Relaxed structures: Al2B6N5P3

Biaxial strain was applied to Al2B6N5P3 in the (0001) plane. Positive strain is tensile. Indices refer to the conventional cell of the ordered crystal (P3m1). The atoms and the rest of the lattice relaxed, so that the only stress is the imposed one.

Al2B6N5P3 (P3m1), -1.5% biaxial strain in the (0001) plane, relaxed in r2SCAN (VASP):
{"group": "P3m1", "cell": {"a": 2.909, "c": 19.773}, "sites": [["Al", "1a", 0, 0, 0.7651], ["Al", "1c", "2/3", "1/3", 0.635], ["B", "1a", 0, 0, 0.0181], ["B", "1a", 0, 0, 0.2295], ["B", "1a", 0, 0, 0.4747], ["B", "1c", "2/3", "1/3", 0.1225], ["B", "1c", "2/3", "1/3", 0.3685], ["B", "1c", "2/3", "1/3", 0.8787], ["N", "1a", 0, 0, 0.1488], ["N", "1a", 0, 0, 0.3939], ["N", "1a", 0, 0, 0.6703], ["N", "1c", "2/3", "1/3", 0.0436], ["N", "1c", "2/3", "1/3", 0.799], ["P", "1a", 0, 0, 0.9186], ["P", "1c", "2/3", "1/3", 0.269], ["P", "1c", "2/3", "1/3", 0.5147]]}

Al2B6N5P3 (P3m1), -1.5% biaxial strain in the (0001) plane, relaxed in PBEsol (VASP):
{"group": "P3m1", "cell": {"a": 2.899, "c": 19.8}, "sites": [["Al", "1a", 0, 0, 0.7652], ["Al", "1c", "2/3", "1/3", 0.6344], ["B", "1a", 0, 0, 0.0188], ["B", "1a", 0, 0, 0.2286], ["B", "1a", 0, 0, 0.4734], ["B", "1c", "2/3", "1/3", 0.1227], ["B", "1c", "2/3", "1/3", 0.3685], ["B", "1c", "2/3", "1/3", 0.8789], ["N", "1a", 0, 0, 0.1487], ["N", "1a", 0, 0, 0.3932], ["N", "1a", 0, 0, 0.6706], ["N", "1c", "2/3", "1/3", 0.044], ["N", "1c", "2/3", "1/3", 0.8002], ["P", "1a", 0, 0, 0.9196], ["P", "1c", "2/3", "1/3", 0.2691], ["P", "1c", "2/3", "1/3", 0.5144]]}

Al2B6N5P3 (P3m1), -3% biaxial strain in the (0001) plane, relaxed in r2SCAN (VASP):
{"group": "P3m1", "cell": {"a": 2.864, "c": 19.846}, "sites": [["Al", "1a", 0, 0, 0.7648], ["Al", "1c", "2/3", "1/3", 0.6345], ["B", "1a", 0, 0, 0.0183], ["B", "1a", 0, 0, 0.2288], ["B", "1a", 0, 0, 0.4739], ["B", "1c", "2/3", "1/3", 0.1226], ["B", "1c", "2/3", "1/3", 0.3686], ["B", "1c", "2/3", "1/3", 0.8786], ["N", "1a", 0, 0, 0.1487], ["N", "1a", 0, 0, 0.3936], ["N", "1a", 0, 0, 0.6707], ["N", "1c", "2/3", "1/3", 0.0439], ["N", "1c", "2/3", "1/3", 0.7997], ["P", "1a", 0, 0, 0.9192], ["P", "1c", "2/3", "1/3", 0.2692], ["P", "1c", "2/3", "1/3", 0.5149]]}

Al2B6N5P3 (P3m1), -3% biaxial strain in the (0001) plane, relaxed in PBEsol (VASP):
{"group": "P3m1", "cell": {"a": 2.855, "c": 19.908}, "sites": [["Al", "1a", 0, 0, 0.7646], ["Al", "1c", "2/3", "1/3", 0.6335], ["B", "1a", 0, 0, 0.0193], ["B", "1a", 0, 0, 0.2278], ["B", "1a", 0, 0, 0.4724], ["B", "1c", "2/3", "1/3", 0.1229], ["B", "1c", "2/3", "1/3", 0.3685], ["B", "1c", "2/3", "1/3", 0.8786], ["N", "1a", 0, 0, 0.1486], ["N", "1a", 0, 0, 0.3927], ["N", "1a", 0, 0, 0.6713], ["N", "1c", "2/3", "1/3", 0.0443], ["N", "1c", "2/3", "1/3", 0.8012], ["P", "1a", 0, 0, 0.9205], ["P", "1c", "2/3", "1/3", 0.2693], ["P", "1c", "2/3", "1/3", 0.5146]]}

Al2B6N5P3 (P3m1), -4.5% biaxial strain in the (0001) plane, relaxed in r2SCAN (VASP):
{"group": "P3m1", "cell": {"a": 2.82, "c": 19.95}, "sites": [["Al", "1a", 0, 0, 0.7642], ["Al", "1c", "2/3", "1/3", 0.6336], ["B", "1a", 0, 0, 0.0188], ["B", "1a", 0, 0, 0.228], ["B", "1a", 0, 0, 0.473], ["B", "1c", "2/3", "1/3", 0.1228], ["B", "1c", "2/3", "1/3", 0.3687], ["B", "1c", "2/3", "1/3", 0.8782], ["N", "1a", 0, 0, 0.1487], ["N", "1a", 0, 0, 0.3931], ["N", "1a", 0, 0, 0.6715], ["N", "1c", "2/3", "1/3", 0.0442], ["N", "1c", "2/3", "1/3", 0.8008], ["P", "1a", 0, 0, 0.92], ["P", "1c", "2/3", "1/3", 0.2694], ["P", "1c", "2/3", "1/3", 0.5151]]}

Al2B6N5P3 (P3m1), -4.5% biaxial strain in the (0001) plane, relaxed in PBEsol (VASP):
{"group": "P3m1", "cell": {"a": 2.811, "c": 20.048}, "sites": [["Al", "1a", 0, 0, 0.7642], ["Al", "1c", "2/3", "1/3", 0.6332], ["B", "1a", 0, 0, 0.0198], ["B", "1a", 0, 0, 0.2269], ["B", "1a", 0, 0, 0.4702], ["B", "1c", "2/3", "1/3", 0.123], ["B", "1c", "2/3", "1/3", 0.3677], ["B", "1c", "2/3", "1/3", 0.8785], ["N", "1a", 0, 0, 0.1484], ["N", "1a", 0, 0, 0.3917], ["N", "1a", 0, 0, 0.6726], ["N", "1c", "2/3", "1/3", 0.0447], ["N", "1c", "2/3", "1/3", 0.8027], ["P", "1a", 0, 0, 0.9216], ["P", "1c", "2/3", "1/3", 0.2691], ["P", "1c", "2/3", "1/3", 0.5156]]}

Al2B6N5P3 (P3m1), -4.5% biaxial strain in the (0001) plane, other dimensions held, relaxed in r2SCAN (VASP):
{"group": "P3m1", "cell": {"a": 2.82, "c": 19.712}, "sites": [["Al", "1a", 0, 0, 0.764], ["Al", "1c", "2/3", "1/3", 0.6335], ["B", "1a", 0, 0, 0.0188], ["B", "1a", 0, 0, 0.2285], ["B", "1a", 0, 0, 0.4733], ["B", "1c", "2/3", "1/3", 0.123], ["B", "1c", "2/3", "1/3", 0.3687], ["B", "1c", "2/3", "1/3", 0.8782], ["N", "1a", 0, 0, 0.1487], ["N", "1a", 0, 0, 0.3932], ["N", "1a", 0, 0, 0.671], ["N", "1c", "2/3", "1/3", 0.044], ["N", "1c", "2/3", "1/3", 0.8003], ["P", "1a", 0, 0, 0.92], ["P", "1c", "2/3", "1/3", 0.2696], ["P", "1c", "2/3", "1/3", 0.5153]]}

Al2B6N5P3 (P3m1), -4.5% biaxial strain in the (0001) plane, other dimensions held, relaxed in PBEsol (VASP):
{"group": "P3m1", "cell": {"a": 2.811, "c": 19.723}, "sites": [["Al", "1a", 0, 0, 0.764], ["Al", "1c", "2/3", "1/3", 0.6329], ["B", "1a", 0, 0, 0.0196], ["B", "1a", 0, 0, 0.2274], ["B", "1a", 0, 0, 0.4712], ["B", "1c", "2/3", "1/3", 0.123], ["B", "1c", "2/3", "1/3", 0.3684], ["B", "1c", "2/3", "1/3", 0.8786], ["N", "1a", 0, 0, 0.1484], ["N", "1a", 0, 0, 0.392], ["N", "1a", 0, 0, 0.6718], ["N", "1c", "2/3", "1/3", 0.0443], ["N", "1c", "2/3", "1/3", 0.8019], ["P", "1a", 0, 0, 0.9213], ["P", "1c", "2/3", "1/3", 0.2696], ["P", "1c", "2/3", "1/3", 0.5155]]}
